Relaxed structures: TaS2

In TaS2, one S atom in 16 (site 1 of 4) was replaced by N, Sb or Te. All runs used one cell of 24 atoms, in which the atoms and the lattice relaxed.

TaS2 (R3m), relaxed in BEEF-vdW (VASP):
{"group": "R3m", "cell": {"a": 3.361, "c": 38.513}, "sites": [["S", "3a", 0, 0, 0.2935], ["S", "3a", 0, 0, 0.4599], ["S", "3a", 0, 0, 0.5409], ["S", "3a", 0, 0, 0.707], ["Ta", "3a", 0, 0, 0.0003], ["Ta", "3a", 0, 0, 0.8337]]}

TaS2 (R3m), relaxed in PBEsol+D3(BJ) (our DFT code):
{"group": "R3m", "cell": {"a": 3.268, "c": 33.698}, "sites": [["S", "3a", 0, 0, 0.287], ["S", "3a", 0, 0, 0.4548], ["S", "3a", 0, 0, 0.547], ["S", "3a", 0, 0, 0.7124], ["Ta", "3a", 0, 0, 0.8345], ["Ta", "3a", 0, 0, 0.9996]]}

N substituting for S (site 1 of 4) in TaS2 (R3m), 1 in 16, relaxed in r2SCAN+D3(BJ) (our DFT code) (doubtful):
{"group": "R3m", "cell": {"a": 6.666, "c": 35.723}, "sites": [["N", "3a", 0, 0, 0.3079], ["S", "3a", 0, 0, 0.4572], ["S", "3a", 0, 0, 0.5413], ["S", "3a", 0, 0, 0.7059], ["S", "9b", 0.002, 0.501, 0.7091], ["S", "9b", 0.0024, 0.5012, 0.2895], ["S", "9b", 0.1679, 0.3357, 0.7889], ["S", "9b", 0.1683, 0.3366, 0.8762], ["Ta", "3a", 0, 0, 0.1657], ["Ta", "3a", 0, 0, 0.9994], ["Ta", "9b", 0.0166, 0.5083, 0.9976], ["Ta", "9b", 0.1722, 0.3444, 0.4991]]}

N substituting for S (site 1 of 4) in TaS2 (R3m), 1 in 16, relaxed in rVV10 (VASP):
{"group": "R3m", "cell": {"a": 6.759, "c": 35.881}, "sites": [["N", "3a", 0, 0, 0.8076], ["S", "3a", 0, 0, 0.042], ["S", "3a", 0, 0, 0.2063], ["S", "3a", 0, 0, 0.9565], ["S", "9b", 0.0021, 0.501, 0.2096], ["S", "9b", 0.0022, 0.5011, 0.7889], ["S", "9b", 0.1675, 0.3351, 0.2885], ["S", "9b", 0.1681, 0.3361, 0.3767], ["Ta", "3a", 0, 0, 0.4993], ["Ta", "3a", 0, 0, 0.6658], ["Ta", "9b", 0.0164, 0.5082, 0.4976], ["Ta", "9b", 0.1713, 0.3425, 0.9991]]}

N substituting for S (site 1 of 4) in TaS2 (R3m), 1 in 16, relaxed in BEEF-vdW (VASP):
{"group": "R3m", "cell": {"a": 6.709, "c": 38.388}, "sites": [["N", "3a", 0, 0, 0.8089], ["S", "3a", 0, 0, 0.0393], ["S", "3a", 0, 0, 0.2032], ["S", "3a", 0, 0, 0.9598], ["S", "9b", 0.0018, 0.5009, 0.2063], ["S", "9b", 0.002, 0.501, 0.7917], ["S", "9b", 0.1676, 0.3352, 0.292], ["S", "9b", 0.1679, 0.3357, 0.3739], ["Ta", "3a", 0, 0, 0.499], ["Ta", "3a", 0, 0, 0.6662], ["Ta", "9b", 0.0166, 0.5083, 0.4975], ["Ta", "9b", 0.1709, 0.3417, 0.9996]]}

N substituting for S (site 1 of 4) in TaS2 (R3m), 1 in 16, relaxed in PBEsol+D3(BJ) (our DFT code):
{"group": "R3m", "cell": {"a": 6.529, "c": 33.663}, "sites": [["N", "3a", 0, 0, 0.8055], ["S", "3a", 0, 0, 0.0441], ["S", "3a", 0, 0, 0.2097], ["S", "3a", 0, 0, 0.9536], ["S", "9b", 0.0018, 0.5009, 0.2128], ["S", "9b", 0.0019, 0.501, 0.7865], ["S", "9b", 0.1674, 0.3347, 0.2857], ["S", "9b", 0.1677, 0.3353, 0.3786], ["Ta", "3a", 0, 0, 0.4998], ["Ta", "3a", 0, 0, 0.6653], ["Ta", "9b", 0.0147, 0.5073, 0.4981], ["Ta", "9b", 0.1704, 0.3408, 0.9986]]}

N substituting for S (site 1 of 4) in TaS2 (R3m), 1 in 16, relaxed in r2SCAN+rVV10 (our DFT code):
{"group": "R3m", "cell": {"a": 6.672, "c": 35.893}, "sites": [["N", "3a", 0, 0, 0.8081], ["S", "3a", 0, 0, 0.0412], ["S", "3a", 0, 0, 0.2058], ["S", "3a", 0, 0, 0.9573], ["S", "9b", 0.002, 0.501, 0.2089], ["S", "9b", 0.0023, 0.5011, 0.7896], ["S", "9b", 0.1678, 0.3356, 0.2891], ["S", "9b", 0.1682, 0.3365, 0.376], ["Ta", "3a", 0, 0, 0.4994], ["Ta", "3a", 0, 0, 0.6657], ["Ta", "9b", 0.0166, 0.5083, 0.4976], ["Ta", "9b", 0.1721, 0.3442, 0.9991]]}

N substituting for S (site 1 of 4) in TaS2 (R3m), 1 in 16, relaxed in HSE06+D3(BJ) (our DFT code):
{"group": "R3m", "cell": {"a": 6.578, "c": 34.243}, "sites": [["N", "3a", 0, 0, 0.1935], ["S", "3a", 0, 0, 0.0445], ["S", "3a", 0, 0, 0.792], ["S", "3a", 0, 0, 0.9571], ["S", "9b", 0.003, 0.5015, 0.0464], ["S", "9b", 0.0043, 0.5022, 0.9554], ["S", "9b", 0.1674, 0.3348, 0.1221], ["S", "9b", 0.1679, 0.3358, 0.5458], ["Ta", "3a", 0, 0, 0.3345], ["Ta", "3a", 0, 0, 0.5004], ["Ta", "9b", 0.0122, 0.5061, 0.3344], ["Ta", "9b", 0.1745, 0.3491, 0.8356]]}

Sb substituting for S (site 1 of 4) in TaS2 (R3m), 1 in 16, relaxed in r2SCAN+D3(BJ) (our DFT code):
{"group": "R3m", "cell": {"a": 6.687, "c": 36.186}, "sites": [["S", "3a", 0, 0, 0.0428], ["S", "3a", 0, 0, 0.2107], ["S", "3a", 0, 0, 0.9547], ["S", "9b", 0.0003, 0.5001, 0.2106], ["S", "9b", 0.0022, 0.5011, 0.0406], ["S", "9b", 0.0033, 0.5016, 0.9564], ["S", "9b", 0.1683, 0.3365, 0.1264], ["Sb", "3a", 0, 0, 0.7788], ["Ta", "3a", 0, 0, 0.5017], ["Ta", "3a", 0, 0, 0.6646], ["Ta", "9b", 0.0119, 0.5059, 0.6652], ["Ta", "9b", 0.1683, 0.3366, 0.8359]]}

Sb substituting for S (site 1 of 4) in TaS2 (R3m), 1 in 16, relaxed in rVV10 (VASP):
{"group": "R3m", "cell": {"a": 6.778, "c": 36.588}, "sites": [["S", "3a", 0, 0, 0.2886], ["S", "3a", 0, 0, 0.4575], ["S", "3a", 0, 0, 0.5455], ["S", "9b", 0.0026, 0.5013, 0.707], ["S", "9b", 0.167, 0.3339, 0.6221], ["S", "9b", 0.1677, 0.3353, 0.7926], ["S", "9b", 0.168, 0.336, 0.8776], ["Sb", "3a", 0, 0, 0.7219], ["Ta", "3a", 0, 0, 0.8357], ["Ta", "3a", 0, 0, 0.9981], ["Ta", "9b", 0.0035, 0.5018, 0.997], ["Ta", "9b", 0.1712, 0.3423, 0.1684]]}

Sb substituting for S (site 1 of 4) in TaS2 (R3m), 1 in 16, relaxed in BEEF-vdW (VASP):
{"group": "R3m", "cell": {"a": 6.727, "c": 38.745}, "sites": [["S", "3a", 0, 0, 0.0423], ["S", "3a", 0, 0, 0.7917], ["S", "3a", 0, 0, 0.96], ["S", "9b", 0.0002, 0.5001, 0.792], ["S", "9b", 0.0034, 0.5017, 0.2049], ["S", "9b", 0.1675, 0.3349, 0.2947], ["S", "9b", 0.1677, 0.3355, 0.3745], ["Sb", "3a", 0, 0, 0.2189], ["Ta", "3a", 0, 0, 0.3349], ["Ta", "3a", 0, 0, 0.4985], ["Ta", "9b", 0.0047, 0.5024, 0.4976], ["Ta", "9b", 0.1708, 0.3417, 0.6679]]}

Sb substituting for S (site 1 of 4) in TaS2 (R3m), 1 in 16, relaxed in PBEsol+D3(BJ) (our DFT code):
{"group": "R3m", "cell": {"a": 6.524, "c": 34.071}, "sites": [["S", "3a", 0, 0, 0.0454], ["S", "3a", 0, 0, 0.2143], ["S", "3a", 0, 0, 0.9527], ["S", "9b", 0.0005, 0.5002, 0.2143], ["S", "9b", 0.0024, 0.5012, 0.9532], ["S", "9b", 0.1667, 0.3335, 0.3774], ["S", "9b", 0.1677, 0.3355, 0.1227], ["Sb", "3a", 0, 0, 0.7742], ["Ta", "3a", 0, 0, 0.5018], ["Ta", "3a", 0, 0, 0.664], ["Ta", "9b", 0.0049, 0.5025, 0.6654], ["Ta", "9b", 0.169, 0.3379, 0.8359]]}

Sb substituting for S (site 1 of 4) in TaS2 (R3m), 1 in 16, relaxed in r2SCAN+rVV10 (our DFT code):
{"group": "R3m", "cell": {"a": 6.695, "c": 36.374}, "sites": [["S", "3a", 0, 0, 0.0426], ["S", "3a", 0, 0, 0.2105], ["S", "3a", 0, 0, 0.9549], ["S", "9b", 0.0002, 0.5001, 0.2105], ["S", "9b", 0.0021, 0.501, 0.0404], ["S", "9b", 0.0032, 0.5016, 0.9565], ["S", "9b", 0.1683, 0.3365, 0.1266], ["Sb", "3a", 0, 0, 0.779], ["Ta", "3a", 0, 0, 0.5017], ["Ta", "3a", 0, 0, 0.6646], ["Ta", "9b", 0.0116, 0.5058, 0.6652], ["Ta", "9b", 0.1683, 0.3366, 0.836]]}

Sb substituting for S (site 1 of 4) in TaS2 (R3m), 1 in 16, relaxed in HSE06+D3(BJ) (our DFT code):
{"group": "R3m", "cell": {"a": 6.575, "c": 34.627}, "sites": [["S", "3a", 0, 0, 0.0471], ["S", "3a", 0, 0, 0.7872], ["S", "3a", 0, 0, 0.9547], ["S", "9b", 0.0031, 0.5015, 0.2096], ["S", "9b", 0.1673, 0.3345, 0.1205], ["S", "9b", 0.1679, 0.3359, 0.2905], ["S", "9b", 0.1685, 0.3371, 0.3785], ["Sb", "3a", 0, 0, 0.2245], ["Ta", "3a", 0, 0, 0.3355], ["Ta", "3a", 0, 0, 0.4986], ["Ta", "9b", 0.0046, 0.5023, 0.4975], ["Ta", "9b", 0.1731, 0.3462, 0.6678]]}

Te substituting for S (site 1 of 4) in TaS2 (R3m), 1 in 16, relaxed in r2SCAN+D3(BJ) (our DFT code):
{"group": "R3m", "cell": {"a": 6.71, "c": 36.427}, "sites": [["S", "3a", 0, 0, 0.0419], ["S", "3a", 0, 0, 0.2113], ["S", "3a", 0, 0, 0.9544], ["S", "9b", 0.003, 0.5015, 0.9562], ["S", "9b", 0.0035, 0.5017, 0.0396], ["S", "9b", 0.1673, 0.3346, 0.5437], ["S", "9b", 0.1679, 0.3358, 0.1273], ["Ta", "3a", 0, 0, 0.5026], ["Ta", "3a", 0, 0, 0.6643], ["Ta", "9b", 0.0127, 0.5063, 0.6646], ["Ta", "9b", 0.1692, 0.3385, 0.8359], ["Te", "3a", 0, 0, 0.782]]}

Te substituting for S (site 1 of 4) in TaS2 (R3m), 1 in 16, relaxed in rVV10 (VASP):
{"group": "R3m", "cell": {"a": 6.804, "c": 36.687}, "sites": [["S", "3a", 0, 0, 0.042], ["S", "3a", 0, 0, 0.2118], ["S", "3a", 0, 0, 0.9542], ["S", "9b", 0.0025, 0.5013, 0.9557], ["S", "9b", 0.0033, 0.5016, 0.04], ["S", "9b", 0.1672, 0.3345, 0.5443], ["S", "9b", 0.1678, 0.3355, 0.127], ["Ta", "3a", 0, 0, 0.5026], ["Ta", "3a", 0, 0, 0.6642], ["Ta", "9b", 0.0102, 0.5051, 0.6645], ["Ta", "9b", 0.1692, 0.3384, 0.8361], ["Te", "3a", 0, 0, 0.7813]]}

Te substituting for S (site 1 of 4) in TaS2 (R3m), 1 in 16, relaxed in BEEF-vdW (VASP):
{"group": "R3m", "cell": {"a": 6.753, "c": 38.971}, "sites": [["S", "3a", 0, 0, 0.0396], ["S", "3a", 0, 0, 0.2083], ["S", "3a", 0, 0, 0.9578], ["S", "9b", 0.0021, 0.5011, 0.9591], ["S", "9b", 0.0022, 0.5011, 0.0381], ["S", "9b", 0.1674, 0.3349, 0.5408], ["S", "9b", 0.168, 0.336, 0.129], ["Ta", "3a", 0, 0, 0.502], ["Ta", "3a", 0, 0, 0.6651], ["Ta", "9b", 0.0089, 0.5045, 0.6652], ["Ta", "9b", 0.1692, 0.3383, 0.8351], ["Te", "3a", 0, 0, 0.7838]]}

Te substituting for S (site 1 of 4) in TaS2 (R3m), 1 in 16, relaxed in PBEsol+D3(BJ) (our DFT code):
{"group": "R3m", "cell": {"a": 6.553, "c": 34.317}, "sites": [["S", "3a", 0, 0, 0.0443], ["S", "3a", 0, 0, 0.2149], ["S", "3a", 0, 0, 0.952], ["S", "9b", 0.0019, 0.501, 0.953], ["S", "9b", 0.0026, 0.5013, 0.0426], ["S", "9b", 0.167, 0.334, 0.5473], ["S", "9b", 0.1676, 0.3351, 0.1238], ["Ta", "3a", 0, 0, 0.5024], ["Ta", "3a", 0, 0, 0.664], ["Ta", "9b", 0.0066, 0.5033, 0.6645], ["Ta", "9b", 0.1695, 0.339, 0.8363], ["Te", "3a", 0, 0, 0.7786]]}

Te substituting for S (site 1 of 4) in TaS2 (R3m), 1 in 16, relaxed in r2SCAN+rVV10 (our DFT code):
{"group": "R3m", "cell": {"a": 6.717, "c": 36.606}, "sites": [["S", "3a", 0, 0, 0.0417], ["S", "3a", 0, 0, 0.2112], ["S", "3a", 0, 0, 0.9546], ["S", "9b", 0.0029, 0.5015, 0.9563], ["S", "9b", 0.0034, 0.5017, 0.0395], ["S", "9b", 0.1673, 0.3346, 0.5436], ["S", "9b", 0.1679, 0.3357, 0.1275], ["Ta", "3a", 0, 0, 0.5026], ["Ta", "3a", 0, 0, 0.6643], ["Ta", "9b", 0.0122, 0.5061, 0.6645], ["Ta", "9b", 0.1692, 0.3385, 0.8359], ["Te", "3a", 0, 0, 0.7822]]}

Te substituting for S (site 1 of 4) in TaS2 (R3m), 1 in 16, relaxed in HSE06+D3(BJ) (our DFT code):
{"group": "R3m", "cell": {"a": 6.611, "c": 34.872}, "sites": [["S", "3a", 0, 0, 0.4523], ["S", "3a", 0, 0, 0.5443], ["S", "3a", 0, 0, 0.7134], ["S", "9b", 0.0038, 0.5019, 0.4546], ["S", "9b", 0.0046, 0.5023, 0.5415], ["S", "9b", 0.1671, 0.3342, 0.0458], ["S", "9b", 0.1679, 0.3358, 0.625], ["Ta", "3a", 0, 0, 0.0023], ["Ta", "3a", 0, 0, 0.1642], ["Ta", "9b", 0.0144, 0.5072, 0.1646], ["Ta", "9b", 0.1692, 0.3384, 0.3359], ["Te", "3a", 0, 0, 0.28]]}
